Relaxed structures: Sn3InO

Biaxial strain was applied to Sn3InO in the (001) plane. Positive strain is tensile. Indices refer to the conventional cell of the ordered crystal (Pm-3m). The atoms and the rest of the lattice relaxed, so that the only stress is the imposed one.

Sn3InO (Pm-3m), relaxed in LDA (VASP):
{"group": "Pm-3m", "cell": {"a": 4.786}, "sites": [["In", "1a", 0, 0, 0], ["O", "1b", 0.5, 0.5, 0.5], ["Sn", "3c", 0, 0.5, 0.5]]}

Sn3InO (Pm-3m), relaxed in GAM (VASP):
{"group": "Pm-3m", "cell": {"a": 4.952}, "sites": [["In", "1a", 0, 0, 0], ["O", "1b", 0.5, 0.5, 0.5], ["Sn", "3c", 0, 0.5, 0.5]]}

Sn3InO (Pm-3m), -2% biaxial strain in the (001) plane, relaxed in r2SCAN (our DFT code):
{"group": "P4/mmm", "cell": {"a": 4.77, "c": 4.949}, "sites": [["In", "1a", 0, 0, 0], ["O", "1d", 0.5, 0.5, 0.5], ["Sn", "1c", 0.5, 0.5, 0], ["Sn", "2e", 0, 0.5, 0.5]]}

Sn3InO (Pm-3m), -2% biaxial strain in the (001) plane, relaxed in PBEsol (our DFT code):
{"group": "P4/mmm", "cell": {"a": 4.735, "c": 4.907}, "sites": [["In", "1a", 0, 0, 0], ["O", "1d", 0.5, 0.5, 0.5], ["Sn", "1c", 0.5, 0.5, 0], ["Sn", "2e", 0, 0.5, 0.5]]}

Sn3InO (Pm-3m), -2% biaxial strain in the (001) plane, relaxed in LDA (VASP):
{"group": "P4/mmm", "cell": {"a": 4.69, "c": 4.862}, "sites": [["In", "1a", 0, 0, 0], ["O", "1d", 0.5, 0.5, 0.5], ["Sn", "1c", 0.5, 0.5, 0], ["Sn", "2e", 0, 0.5, 0.5]]}

Sn3InO (Pm-3m), -2% biaxial strain in the (001) plane, relaxed in GAM (VASP):
{"group": "P4/mmm", "cell": {"a": 4.853, "c": 5.006}, "sites": [["In", "1a", 0, 0, 0], ["O", "1d", 0.5, 0.5, 0.5], ["Sn", "1c", 0.5, 0.5, 0], ["Sn", "2e", 0, 0.5, 0.5]]}

Sn3InO (Pm-3m), -2% biaxial strain in the (001) plane, relaxed in HSE06 (our DFT code):
{"group": "P4/mmm", "cell": {"a": 4.762, "c": 4.932}, "sites": [["In", "1a", 0, 0, 0], ["O", "1d", 0.5, 0.5, 0.5], ["Sn", "1c", 0.5, 0.5, 0], ["Sn", "2e", 0, 0.5, 0.5]]}

Sn3InO (Pm-3m), -1% biaxial strain in the (001) plane, relaxed in r2SCAN (our DFT code):
{"group": "P4/mmm", "cell": {"a": 4.818, "c": 4.907}, "sites": [["In", "1a", 0, 0, 0], ["O", "1d", 0.5, 0.5, 0.5], ["Sn", "1c", 0.5, 0.5, 0], ["Sn", "2e", 0, 0.5, 0.5]]}

Sn3InO (Pm-3m), -1% biaxial strain in the (001) plane, relaxed in PBEsol (our DFT code):
{"group": "P4/mmm", "cell": {"a": 4.784, "c": 4.868}, "sites": [["In", "1a", 0, 0, 0], ["O", "1d", 0.5, 0.5, 0.5], ["Sn", "1c", 0.5, 0.5, 0], ["Sn", "2e", 0, 0.5, 0.5]]}

Sn3InO (Pm-3m), -1% biaxial strain in the (001) plane, relaxed in LDA (VASP):
{"group": "P4/mmm", "cell": {"a": 4.738, "c": 4.822}, "sites": [["In", "1a", 0, 0, 0], ["O", "1d", 0.5, 0.5, 0.5], ["Sn", "1c", 0.5, 0.5, 0], ["Sn", "2e", 0, 0.5, 0.5]]}

Sn3InO (Pm-3m), -1% biaxial strain in the (001) plane, relaxed in GAM (VASP):
{"group": "P4/mmm", "cell": {"a": 4.902, "c": 4.979}, "sites": [["In", "1a", 0, 0, 0], ["O", "1d", 0.5, 0.5, 0.5], ["Sn", "1c", 0.5, 0.5, 0], ["Sn", "2e", 0, 0.5, 0.5]]}

Sn3InO (Pm-3m), -1% biaxial strain in the (001) plane, relaxed in HSE06 (our DFT code):
{"group": "P4/mmm", "cell": {"a": 4.81, "c": 4.896}, "sites": [["In", "1a", 0, 0, 0], ["O", "1d", 0.5, 0.5, 0.5], ["Sn", "1c", 0.5, 0.5, 0], ["Sn", "2e", 0, 0.5, 0.5]]}

Sn3InO (Pm-3m), +1% biaxial strain in the (001) plane, relaxed in r2SCAN (our DFT code):
{"group": "P4/mmm", "cell": {"a": 4.916, "c": 4.829}, "sites": [["In", "1a", 0, 0, 0], ["O", "1d", 0.5, 0.5, 0.5], ["Sn", "1c", 0.5, 0.5, 0], ["Sn", "2e", 0, 0.5, 0.5]]}

Sn3InO (Pm-3m), +1% biaxial strain in the (001) plane, relaxed in PBEsol (our DFT code):
{"group": "P4/mmm", "cell": {"a": 4.88, "c": 4.796}, "sites": [["In", "1a", 0, 0, 0], ["O", "1d", 0.5, 0.5, 0.5], ["Sn", "1c", 0.5, 0.5, 0], ["Sn", "2e", 0, 0.5, 0.5]]}

Sn3InO (Pm-3m), +1% biaxial strain in the (001) plane, relaxed in LDA (VASP):
{"group": "P4/mmm", "cell": {"a": 4.834, "c": 4.751}, "sites": [["In", "1a", 0, 0, 0], ["O", "1d", 0.5, 0.5, 0.5], ["Sn", "1c", 0.5, 0.5, 0], ["Sn", "2e", 0, 0.5, 0.5]]}

Sn3InO (Pm-3m), +1% biaxial strain in the (001) plane, relaxed in GAM (VASP):
{"group": "P4/mmm", "cell": {"a": 5.001, "c": 4.924}, "sites": [["In", "1a", 0, 0, 0], ["O", "1d", 0.5, 0.5, 0.5], ["Sn", "1c", 0.5, 0.5, 0], ["Sn", "2e", 0, 0.5, 0.5]]}

Sn3InO (Pm-3m), +1% biaxial strain in the (001) plane, relaxed in HSE06 (our DFT code):
{"group": "P4/mmm", "cell": {"a": 4.908, "c": 4.823}, "sites": [["In", "1a", 0, 0, 0], ["O", "1d", 0.5, 0.5, 0.5], ["Sn", "1c", 0.5, 0.5, 0], ["Sn", "2e", 0, 0.5, 0.5]]}

Sn3InO (Pm-3m), +2% biaxial strain in the (001) plane, relaxed in r2SCAN (our DFT code):
{"group": "P4/mmm", "cell": {"a": 4.964, "c": 4.792}, "sites": [["In", "1a", 0, 0, 0], ["O", "1d", 0.5, 0.5, 0.5], ["Sn", "1c", 0.5, 0.5, 0], ["Sn", "2e", 0, 0.5, 0.5]]}

Sn3InO (Pm-3m), +2% biaxial strain in the (001) plane, relaxed in PBEsol (our DFT code):
{"group": "P4/mmm", "cell": {"a": 4.929, "c": 4.761}, "sites": [["In", "1a", 0, 0, 0], ["O", "1d", 0.5, 0.5, 0.5], ["Sn", "1c", 0.5, 0.5, 0], ["Sn", "2e", 0, 0.5, 0.5]]}

Sn3InO (Pm-3m), +2% biaxial strain in the (001) plane, relaxed in LDA (VASP):
{"group": "P4/mmm", "cell": {"a": 4.882, "c": 4.716}, "sites": [["In", "1a", 0, 0, 0], ["O", "1d", 0.5, 0.5, 0.5], ["Sn", "1c", 0.5, 0.5, 0], ["Sn", "2e", 0, 0.5, 0.5]]}

Sn3InO (Pm-3m), +2% biaxial strain in the (001) plane, relaxed in GAM (VASP):
{"group": "P4/mmm", "cell": {"a": 5.051, "c": 4.894}, "sites": [["In", "1a", 0, 0, 0], ["O", "1d", 0.5, 0.5, 0.5], ["Sn", "1c", 0.5, 0.5, 0], ["Sn", "2e", 0, 0.5, 0.5]]}

Sn3InO (Pm-3m), +2% biaxial strain in the (001) plane, relaxed in HSE06 (our DFT code):
{"group": "P4/mmm", "cell": {"a": 4.956, "c": 4.788}, "sites": [["In", "1a", 0, 0, 0], ["O", "1d", 0.5, 0.5, 0.5], ["Sn", "1c", 0.5, 0.5, 0], ["Sn", "2e", 0, 0.5, 0.5]]}

Sn3InO (Pm-3m), +2% biaxial strain in the (001) plane, other dimensions held, relaxed in r2SCAN (our DFT code):
{"group": "P4/mmm", "cell": {"a": 4.964, "c": 4.867}, "sites": [["In", "1a", 0, 0, 0], ["O", "1d", 0.5, 0.5, 0.5], ["Sn", "1c", 0.5, 0.5, 0], ["Sn", "2e", 0, 0.5, 0.5]]}

Sn3InO (Pm-3m), +2% biaxial strain in the (001) plane, other dimensions held, relaxed in PBEsol (our DFT code):
{"group": "P4/mmm", "cell": {"a": 4.929, "c": 4.832}, "sites": [["In", "1a", 0, 0, 0], ["O", "1d", 0.5, 0.5, 0.5], ["Sn", "1c", 0.5, 0.5, 0], ["Sn", "2e", 0, 0.5, 0.5]]}

Sn3InO (Pm-3m), +2% biaxial strain in the (001) plane, other dimensions held, relaxed in LDA (VASP):
{"group": "P4/mmm", "cell": {"a": 4.882, "c": 4.786}, "sites": [["In", "1a", 0, 0, 0], ["O", "1d", 0.5, 0.5, 0.5], ["Sn", "1c", 0.5, 0.5, 0], ["Sn", "2e", 0, 0.5, 0.5]]}

Sn3InO (Pm-3m), +2% biaxial strain in the (001) plane, other dimensions held, relaxed in GAM (VASP):
{"group": "P4/mmm", "cell": {"a": 5.051, "c": 4.952}, "sites": [["In", "1a", 0, 0, 0], ["O", "1d", 0.5, 0.5, 0.5], ["Sn", "1c", 0.5, 0.5, 0], ["Sn", "2e", 0, 0.5, 0.5]]}

Sn3InO (Pm-3m), +2% biaxial strain in the (001) plane, other dimensions held, relaxed in HSE06 (our DFT code):
{"group": "P4/mmm", "cell": {"a": 4.956, "c": 4.859}, "sites": [["In", "1a", 0, 0, 0], ["O", "1d", 0.5, 0.5, 0.5], ["Sn", "1c", 0.5, 0.5, 0], ["Sn", "2e", 0, 0.5, 0.5]]}
